CaSiN2 (P-6m2)

CaSiN2 was modelled from PbSiN2 (P-6m2; itself made from BN by substitution) by replacing Pb by Ca.

We optimised the atoms and lattice with plane-wave rev-vdW-DF2 in VASP, keeping the symmetry.

Computing times, on virtual CPUs of a shared server
Method | k-points | One run
rev-vdW-DF2 (VASP) | 12×12×6 | 2 min on 1 CPU
r2SCAN+rVV10 (VASP) | 12×12×6 | 8 min on 1 CPU
One run is the wall time to compute the 4-atom cell from scratch, at fixed geometry with those k-points, plus any analysis of its bands, orbitals and charges, which differs between methods.

A machine-learned potential finds that this structure, once disturbed, distorts and gains at least 1637 meV per atom. The density of states is a broadened average over interpolated bands, and can be 20% or more from the value at the Fermi level itself. The Fermi velocity is from interpolated bands, which at times puts it 10 to 20% too low.

The crystal is hexagonal (P-6m2). Its primitive cell in POSCAR format:
CaSiN2
1.0
3.5116 0 0
-1.7558 3.0411 0
0 0 7.0924
N Si Ca
2 1 1
Direct
0.6667 0.3333 0
0.3333 0.6667 0.5
0 0 0.5
0 0 0

Formation energy (eV/atom): rev-vdW-DF2 gives 0.658
Volume per atom (Å³): rev-vdW-DF2 gives 18.94
Density of states at E_F (states/eV per atom): rev-vdW-DF2 gives 0.78
Mean Fermi velocity (10⁵ m/s): rev-vdW-DF2 gives 3.1

It has no band gap in rev-vdW-DF2, and the states at the Fermi level are mainly N p.

A sample of this composition has been made, with a cell that fits Pbca (Gál et al., 2004).

In rev-vdW-DF2 it is unstable against its elements.